LaYNi4Sn2 (P-6m2)

The starting structure is a calculated one from the Open Quantum Materials Database.

Method
r2SCAN: meta-GGA DFT (our DFT code), gave the structure
HSE06: hybrid DFT (our DFT code), at the r2SCAN geometry
PBEsol: plane-wave DFT (our DFT code), relaxed for itself
PET-OMat-S: machine-learned potential, relaxed for itself

Computing times, on virtual CPUs of a shared AMD EPYC server
Method | k-points | One run
r2SCAN (our DFT code) | 10×10×5 | 1.8 min on 1 CPU
r2SCAN (VASP) | 10×10×5 | not given
PBEsol (our DFT code) | 10×10×5 | 68 s on 1 CPU
r2SCAN (our DFT code, second run) | 10×10×5 | 62 s on 1 CPU
HSE06 (our DFT code) | 10×10×5 | 76 s on 12 CPUs
PET-OMat-S | n/a | under 1 s on 1 CPU
One run is the wall time to compute the 8-atom cell from scratch, at fixed geometry with those k-points, plus any analysis of its bands, orbitals and charges, which differs between methods.

The properties listed below are for a state with no moment on Ni. HSE06 tends to make a metal's bands too wide and its moments too large, so a GGA is often nearer to measurement. The density of states is a broadened average over interpolated bands, and can be 20% or more from the value at the Fermi level itself.

Structure
The crystal is hexagonal (P-6m2). Its primitive cell in extended XYZ format, in Å:
8
Lattice="4.3528 0 0 -2.1764 3.7696 0 0 0 9.1858" pbc="T T T"
Ni 0 0 2.97
Ni 0 0 6.216
Ni 0 2.513 1.834
Ni 0 2.513 7.352
Y 0 2.513 4.593
Sn 2.176 1.257 2.415
Sn 2.176 1.257 6.771
La 0 0 0

Properties
Formation energy (eV/atom): r2SCAN gives −0.477, PBEsol gives −0.511, PET-OMat-S gives −0.505
Volume per atom (Å³): r2SCAN gives 18.84, PBEsol gives 18.09, PET-OMat-S gives 18.77
Bulk modulus (GPa): PBEsol gives 93, PET-OMat-S gives 89
Density of states at E_F (states/eV per atom): r2SCAN gives 0.67, HSE06 gives 0.52, PBEsol gives 0.68
Shear modulus (GPa): PBEsol gives 42, PET-OMat-S gives 40
Debye temperature from elasticity (K): PBEsol gives 290, PET-OMat-S gives 283
Highest phonon at Γ (cm⁻¹): PBEsol gives 217, PET-OMat-S gives 206

It has no band gap in r2SCAN. It has none in HSE06 either.

Stability
At 0 K, PBEsol finds no imaginary vibration at the zone centre.